Crystal record: GaNbO4 (I-4)

GaNbO4 was built from GaVO4 (I-4; itself a constructed crystal) by replacing V by Nb.

We optimised the atoms and lattice with plane-wave PBEsol in VASP, keeping the symmetry. We then ran the hybrid HSE06 (our DFT code) on the result. For comparison we relaxed it with the machine-learned potential PET-OMat-S and r2SCAN (our DFT code).

Computing times, on virtual CPUs of a shared AMD EPYC server
Method | k-points | One run
PBEsol (VASP) | 7×7×7 | not given
r2SCAN (our DFT code) | 7×7×7 | 26 s on 1 CPU
TASK (VASP) | 7×7×7 | not given
HISS (our DFT code) | 4×4×4 | 44 s on 1 CPU
HSE06 (our DFT code) | 4×4×4 | 40 s on 1 CPU
HSE06+BSE (VASP) | 6×6×6 | not given
PET-OMat-S | n/a | under 1 s on 1 CPU
One run is the wall time to compute the 6-atom cell from scratch, at fixed geometry with those k-points, plus any analysis of its bands, orbitals and charges, which differs between methods. The time of a method with +BSE in its name includes its semilocal bands and screening, but not the run whose gap it borrows.

The crystal is tetragonal (I-4). Its primitive cell in POSCAR format:
GaNbO4
1.0
-2.9795 2.9795 4.2152
2.9795 -2.9795 4.2152
2.9795 2.9795 -4.2152
O Nb Ga
4 1 1
Direct
0.1151 0.3738 0.2397
0.6262 0.8659 0.7413
0.1341 0.8754 0.7603
0.1246 0.8849 0.2587
0.25 0.75 0.5
0 0 0

Nb has 4 O at 1.83 Å; Ga has 4 O at 1.82 Å.

At 0 K, PBEsol finds no imaginary vibration at the zone centre, though PET-OMat-S finds a vibration that is very soft or unstable.

Property | Method and value
Band gap (eV) | PBEsol gives 5.12, HSE06 gives 6.55, r2SCAN gives 5.63
Formation energy (eV/atom) | PBEsol gives −2.340, r2SCAN gives −2.444
Volume per atom (Å³) | PBEsol gives 24.95, PET-OMat-S gives 25.86, r2SCAN gives 24.92
Mean static permittivity | PBEsol gives 4.3
Bulk modulus (GPa) | PBEsol gives 58, r2SCAN gives 23
Long-wavelength refractive index | PBEsol gives 1.56
Shear modulus (GPa) | PBEsol gives 17, r2SCAN gives 14
Debye temperature from elasticity (K) | PBEsol gives 296, r2SCAN gives 267

In PBEsol the gap is direct; the valence edge is mainly O p. In our DFT code, PBEsol gives a bulk modulus of 91 GPa. Excitons were added by the Bethe-Salpeter equation (HSE06+BSE, in VASP), on PBEsol bands moved rigidly to the gap of HSE06. In tests, such excitons' binding energies lay up to 35% above those of published calculations. The ions are held still. In a polar crystal their screening weakens the real binding, at times severalfold if it is well under 1 eV. The equation's k-mesh and limited bands can put its refractive index 5% off, or 10% near the absorption edge. HSE06's gap is often 1 to 3 eV too narrow in a wide-gap crystal, and about 1 eV in a thin film, which puts the excitons too low by as much, and an index up to 15% too high. In HSE06+BSE, the lowest direct exciton's binding energy is 2.53 eV, the lowest bright exciton's energy is 4.27 eV and the mean refractive index at 589 nm is 1.68. The binding energy counts from the smallest direct gap, and that exciton is dark or weak.

A sample of this composition has been made, with a cell that fits C2/m (Morosin et al., 1965).